Relaxed structures: HCaOCl

The amount of P in HCaOCl was varied, by putting it in place of one O atom in cells of 32 and 16 atoms. In each cell the atoms and the lattice relaxed.

P substituting for O in HCaOCl (P63mc), 12.5% P, spin-polarized, relaxed in r2SCAN (VASP):
{"group": "P3m1", "cell": {"a": 7.786, "c": 10.384}, "sites": [["Ca", "1b", "1/3", "2/3", 0.4648], ["Ca", "1c", "2/3", "1/3", 0.9655], ["Ca", "3d", 0.167, 0.334, 0.993], ["Ca", "3d", 0.3531, 0.1765, 0.5115], ["Cl", "1b", "1/3", "2/3", 0.1735], ["Cl", "1c", "2/3", "1/3", 0.6833], ["Cl", "3d", 0.1702, 0.3404, 0.6611], ["Cl", "3d", 0.3589, 0.1794, 0.1446], ["H", "1a", 0, 0, 0.2373], ["H", "1a", 0, 0, 0.8265], ["H", "3d", 0.0334, 0.5167, 0.8206], ["H", "3d", 0.5152, 0.0304, 0.3308], ["O", "1a", 0, 0, 0.9198], ["O", "3d", 0.014, 0.507, 0.913], ["O", "3d", 0.5072, 0.0144, 0.4238], ["P", "1a", 0, 0, 0.3706]]}

P substituting for O in HCaOCl (P63mc), 12.5% P, spin-polarized, relaxed in PBE (VASP):
{"group": "P3m1", "cell": {"a": 7.811, "c": 10.751}, "sites": [["Ca", "1b", "1/3", "2/3", 0.4661], ["Ca", "1c", "2/3", "1/3", 0.9657], ["Ca", "3d", 0.167, 0.3341, 0.994], ["Ca", "3d", 0.3527, 0.1764, 0.5125], ["Cl", "1b", "1/3", "2/3", 0.1687], ["Cl", "1c", "2/3", "1/3", 0.6804], ["Cl", "3d", 0.1706, 0.3413, 0.6555], ["Cl", "3d", 0.3557, 0.1779, 0.1395], ["H", "1a", 0, 0, 0.2436], ["H", "1a", 0, 0, 0.8288], ["H", "3d", 0.0333, 0.5166, 0.823], ["H", "3d", 0.5156, 0.0312, 0.3343], ["O", "1a", 0, 0, 0.9197], ["O", "3d", 0.0142, 0.5071, 0.9131], ["O", "3d", 0.5074, 0.0147, 0.4247], ["P", "1a", 0, 0, 0.374]]}

P substituting for O in HCaOCl (P63mc), 25% P, spin-polarized, relaxed in r2SCAN (VASP):
16
Lattice="0 1.931 -3.3445 0 1.931 3.3445 21.9883 0 0" pbc="T T T"
Cl 1.184 1.931 -1.115
Ca 6.084 1.931 -1.115
Cl 12.897 1.931 -1.115
Ca 16.338 1.931 -1.115
H 2.973 0 0
P 4.379 0 0
H 9.427 0 0
O 10.394 0 0
H 14.562 0 0
O 15.529 0 0
H 19.7 0 0
O 20.667 0 0
Cl 7.759 1.931 1.115
Ca 11.202 1.931 1.115
Cl 18.032 1.931 1.115
Ca 21.475 1.931 1.115

P substituting for O in HCaOCl (P63mc), 25% P, spin-polarized, relaxed in PBE (VASP):
16
Lattice="0 1.9374 -3.3556 0 1.9374 3.3556 22.9198 0 0" pbc="T T T"
Cl 1.206 1.937 -1.119
Ca 6.303 1.937 -1.119
Cl 13.356 1.937 -1.119
Ca 17.052 1.937 -1.119
H 3.165 0 0
P 4.583 0 0
H 9.842 0 0
O 10.818 0 0
H 15.227 0 0
O 16.202 0 0
H 20.61 0 0
O 21.586 0 0
Cl 7.966 1.937 1.119
Ca 11.667 1.937 1.119
Cl 18.74 1.937 1.119
Ca 22.436 1.937 1.119
